Relaxed structures: La2ScTe2S2

Films of La2ScTe2S2 with (100) faces were cut to different thicknesses. Each has the bulk's composition, and bare surfaces. Indices refer to the conventional cell of the ordered crystal (I4/mmm). The in-plane lattice was held at the bulk's, and all atoms relaxed.

La2ScTe2S2 (I4/mmm), relaxed in PBEsol:
{"group": "I4/mmm", "cell": {"a": 4.773, "c": 16.151}, "sites": [["La", "4e", 0, 0, 0.3793], ["S", "4c", 0, 0.5, 0], ["Sc", "2a", 0, 0, 0], ["Te", "4e", 0, 0, 0.1801]]}

La2ScTe2S2 (I4/mmm), relaxed in r2SCAN+D3(BJ)-ATM:
{"group": "I4/mmm", "cell": {"a": 4.816, "c": 16.387}, "sites": [["La", "4e", 0, 0, 0.3775], ["S", "4c", 0, 0.5, 0], ["Sc", "2a", 0, 0, 0], ["Te", "4e", 0, 0, 0.1794]]}

The (100) surface of La2ScTe2S2 (I4/mmm), 4.8 Å film, relaxed in r2SCAN:
14
Lattice="16.4695 0 0 0 4.8378 0 0 0 15.3864" pbc="T T F"
S 8.235 0 5.945
Te 5.136 2.419 6.121
Te 11.334 2.419 6.121
Sc 8.235 2.419 6.205
S 0 0 6.717
La 2.118 2.419 7.436
La 14.352 2.419 7.436
La 6.117 0 7.95
La 10.353 0 7.95
S 8.235 2.419 8.67
Sc 0 0 9.182
Te 3.099 0 9.265
Te 13.371 0 9.265
S 0 2.419 9.441

The (100) surface of La2ScTe2S2 (I4/mmm), 4.8 Å film, relaxed in PBEsol:
14
Lattice="16.151 0 0 0 4.7727 0 0 0 15.3864" pbc="T T F"
S 8.076 0 5.929
Te 5.041 2.386 6.18
Sc 8.076 2.386 6.202
Te 11.11 2.386 6.18
S 0 0 6.716
La 2.03 2.386 7.385
La 14.121 2.386 7.385
La 6.045 0 8.001
La 10.106 0 8.001
S 8.076 2.386 8.67
Sc 0 0 9.184
Te 3.034 0 9.206
Te 13.117 0 9.206
S 0 2.386 9.457

The (100) surface of La2ScTe2S2 (I4/mmm), 4.8 Å film, relaxed in r2SCAN+D3(BJ)-ATM:
14
Lattice="16.3871 0 0 0 4.8165 0 0 0 15.3864" pbc="T T F"
S 8.194 0 5.926
Te 5.106 2.408 6.121
Te 11.281 2.408 6.121
Sc 8.194 2.408 6.191
S 0 0 6.722
La 2.098 2.408 7.424
La 14.289 2.408 7.424
La 6.095 0 7.963
La 10.292 0 7.963
S 8.194 2.408 8.664
Sc 0 0 9.196
Te 3.087 0 9.266
Te 13.3 0 9.266
S 0 2.408 9.461

The (100) surface of La2ScTe2S2 (I4/mmm), 7.2 Å film, relaxed in r2SCAN:
21
Lattice="16.4695 0 0 0 4.8378 0 0 0 17.7727" pbc="T T F"
S 0 0 6.285
S 8.235 0 6.54
Sc 8.235 2.419 6.48
Te 5.28 2.419 6.573
Te 11.19 2.419 6.573
La 2.106 2.419 6.913
La 14.364 2.419 6.913
Sc 0 0 8.886
Te 2.938 0 8.886
La 6.195 0 8.886
La 10.274 0 8.886
Te 13.531 0 8.886
S 0 2.419 8.886
S 8.235 2.419 8.886
La 2.106 2.419 10.86
La 14.364 2.419 10.86
S 8.235 0 11.233
Te 5.28 2.419 11.2
Te 11.19 2.419 11.2
Sc 8.235 2.419 11.293
S 0 0 11.488

The (100) surface of La2ScTe2S2 (I4/mmm), 7.2 Å film, relaxed in PBEsol:
21
Lattice="16.151 0 0 0 4.7727 0 0 0 17.7727" pbc="T T F"
S 0 0 6.261
S 8.076 0 6.543
Sc 8.076 2.386 6.501
Te 5.141 2.386 6.647
Te 11.01 2.386 6.647
La 1.969 2.386 6.874
La 14.182 2.386 6.874
Sc 0 0 8.886
Te 2.876 0 8.886
La 6.087 0 8.886
La 10.064 0 8.886
Te 13.275 0 8.886
S 0 2.386 8.886
S 8.076 2.386 8.886
La 1.969 2.386 10.899
La 14.182 2.386 10.899
Te 5.141 2.386 11.126
Te 11.01 2.386 11.126
S 8.076 0 11.23
Sc 8.076 2.386 11.271
S 0 0 11.512

The (100) surface of La2ScTe2S2 (I4/mmm), 7.2 Å film, relaxed in r2SCAN+D3(BJ)-ATM:
21
Lattice="16.3871 0 0 0 4.8165 0 0 0 17.7727" pbc="T T F"
S 0 0 6.251
S 8.194 0 6.536
Sc 8.194 2.408 6.481
Te 5.235 2.408 6.583
Te 11.152 2.408 6.583
La 2.051 2.408 6.876
La 14.336 2.408 6.876
Sc 0 0 8.886
Te 2.913 0 8.886
La 6.157 0 8.886
La 10.23 0 8.886
Te 13.474 0 8.886
S 0 2.408 8.886
S 8.194 2.408 8.886
La 2.051 2.408 10.896
La 14.336 2.408 10.896
S 8.194 0 11.237
Te 5.235 2.408 11.19
Te 11.152 2.408 11.19
Sc 8.194 2.408 11.292
S 0 0 11.522

The (100) surface of La2ScTe2S2 (I4/mmm), 9.5 Å film, relaxed in r2SCAN:
28
Lattice="16.4695 0 0 0 4.8378 0 0 0 20.1591" pbc="T T F"
S 8.235 0 6.178
Sc 8.235 2.419 6.25
S 0 0 6.43
Te 5.191 2.419 6.429
Te 11.278 2.419 6.429
La 2.007 2.419 7.135
La 14.462 2.419 7.135
La 6.204 0 8.495
La 10.266 0 8.495
S 8.235 2.419 8.646
Sc 0 0 9.007
Te 2.941 0 9.127
Te 13.529 0 9.127
S 0 2.419 9.216
S 8.235 0 10.943
Te 5.294 2.419 11.032
Te 11.176 2.419 11.032
Sc 8.235 2.419 11.152
S 0 0 11.513
La 2.031 2.419 11.664
La 14.439 2.419 11.664
La 6.228 0 13.024
La 10.242 0 13.024
Te 3.043 0 13.73
Te 13.426 0 13.73
S 8.235 2.419 13.729
Sc 0 0 13.909
S 0 2.419 13.981

The (100) surface of La2ScTe2S2 (I4/mmm), 9.5 Å film, relaxed in PBEsol:
28
Lattice="16.151 0 0 0 4.7727 0 0 0 20.1591" pbc="T T F"
S 8.076 0 6.211
Sc 8.076 2.386 6.29
S 0 0 6.472
Te 5.083 2.386 6.516
Te 11.068 2.386 6.516
La 1.951 2.386 7.179
La 14.2 2.386 7.179
La 6.114 0 8.555
La 10.037 0 8.555
S 8.076 2.386 8.663
Sc 0 0 9.027
Te 2.9 0 9.162
Te 13.251 0 9.162
S 0 2.386 9.261
S 8.076 0 10.898
Te 5.176 2.386 10.997
Te 10.975 2.386 10.997
Sc 8.076 2.386 11.132
S 0 0 11.496
La 1.961 2.386 11.604
La 14.19 2.386 11.604
La 6.125 0 12.98
La 10.026 0 12.98
Te 2.992 0 13.643
Te 13.159 0 13.643
S 8.076 2.386 13.687
Sc 0 0 13.869
S 0 2.386 13.948

The (100) surface of La2ScTe2S2 (I4/mmm), 9.5 Å film, relaxed in r2SCAN+D3(BJ)-ATM:
28
Lattice="16.3871 0 0 0 4.8165 0 0 0 20.1591" pbc="T T F"
S 8.194 0 6.178
Sc 8.194 2.408 6.252
S 0 0 6.438
Te 5.159 2.408 6.438
Te 11.228 2.408 6.438
La 1.997 2.408 7.139
La 14.39 2.408 7.139
La 6.172 0 8.506
La 10.215 0 8.506
S 8.194 2.408 8.644
Sc 0 0 9.016
Te 2.929 0 9.14
Te 13.458 0 9.14
S 0 2.408 9.229
S 8.194 0 10.931
Te 5.265 2.408 11.019
Te 11.122 2.408 11.019
Sc 8.194 2.408 11.143
S 0 0 11.515
La 2.021 2.408 11.653
La 14.366 2.408 11.653
La 6.197 0 13.02
La 10.19 0 13.02
Te 3.034 0 13.721
Te 13.353 0 13.721
S 8.194 2.408 13.721
Sc 0 0 13.907
S 0 2.408 13.981

The (100) surface of La2ScTe2S2 (I4/mmm), 11.9 Å film, relaxed in r2SCAN:
35
Lattice="16.4695 0 0 0 4.8378 0 0 0 22.5454" pbc="T T F"
S 0 0 6.244
S 8.235 0 6.401
Sc 8.235 2.419 6.416
Te 5.255 2.419 6.565
Te 11.215 2.419 6.565
La 2.076 2.419 7.017
La 14.393 2.419 7.017
La 6.222 0 8.74
La 10.248 0 8.74
Sc 0 0 8.798
S 8.235 2.419 8.812
Te 2.96 0 9.024
Te 13.51 0 9.024
S 0 2.419 8.977
S 0 0 11.273
S 8.235 0 11.273
La 2.03 2.419 11.273
Te 5.317 2.419 11.273
Sc 8.235 2.419 11.273
Te 11.152 2.419 11.273
La 14.439 2.419 11.273
Te 2.96 0 13.521
Te 13.51 0 13.521
S 0 2.419 13.569
Sc 0 0 13.748
S 8.235 2.419 13.734
La 6.222 0 13.805
La 10.248 0 13.805
La 2.076 2.419 15.529
La 14.393 2.419 15.529
Te 5.255 2.419 15.98
Te 11.215 2.419 15.98
S 8.235 0 16.144
Sc 8.235 2.419 16.129
S 0 0 16.301

The (100) surface of La2ScTe2S2 (I4/mmm), 11.9 Å film, relaxed in PBEsol:
35
Lattice="16.151 0 0 0 4.7727 0 0 0 22.5454" pbc="T T F"
S 0 0 6.302
S 8.076 0 6.444
Sc 8.076 2.386 6.469
Te 5.141 2.386 6.671
Te 11.01 2.386 6.671
La 2.01 2.386 7.064
La 14.141 2.386 7.064
Sc 0 0 8.837
La 6.134 0 8.805
La 10.017 0 8.805
S 8.076 2.386 8.842
S 0 2.386 9.034
Te 2.918 0 9.065
Te 13.233 0 9.065
S 0 0 11.273
S 8.076 0 11.273
La 1.961 2.386 11.273
Te 5.198 2.386 11.273
Sc 8.076 2.386 11.273
Te 10.953 2.386 11.273
La 14.19 2.386 11.273
Te 2.918 0 13.48
Te 13.233 0 13.48
S 0 2.386 13.512
Sc 0 0 13.709
La 6.134 0 13.74
La 10.017 0 13.74
S 8.076 2.386 13.703
La 2.01 2.386 15.481
La 14.141 2.386 15.481
Te 5.141 2.386 15.874
Te 11.01 2.386 15.874
S 8.076 0 16.102
Sc 8.076 2.386 16.077
S 0 0 16.243

The (100) surface of La2ScTe2S2 (I4/mmm), 11.9 Å film, relaxed in r2SCAN+D3(BJ)-ATM:
35
Lattice="16.3871 0 0 0 4.8165 0 0 0 22.5454" pbc="T T F"
S 0 0 6.252
S 8.194 0 6.41
Sc 8.194 2.408 6.425
Te 5.224 2.408 6.581
Te 11.163 2.408 6.581
La 2.062 2.408 7.018
La 14.325 2.408 7.018
Sc 0 0 8.807
La 6.19 0 8.757
La 10.197 0 8.757
S 8.194 2.408 8.819
Te 2.948 0 9.036
Te 13.439 0 9.036
S 0 2.408 8.988
S 0 0 11.273
S 8.194 0 11.273
La 2.018 2.408 11.273
Te 5.287 2.408 11.273
Sc 8.194 2.408 11.273
Te 11.1 2.408 11.273
La 14.369 2.408 11.273
Te 2.948 0 13.51
Te 13.439 0 13.51
S 0 2.408 13.558
Sc 0 0 13.739
S 8.194 2.408 13.727
La 6.19 0 13.788
La 10.197 0 13.788
La 2.062 2.408 15.527
La 14.325 2.408 15.527
Te 5.224 2.408 15.965
Te 11.163 2.408 15.965
S 8.194 0 16.136
Sc 8.194 2.408 16.12
S 0 0 16.293
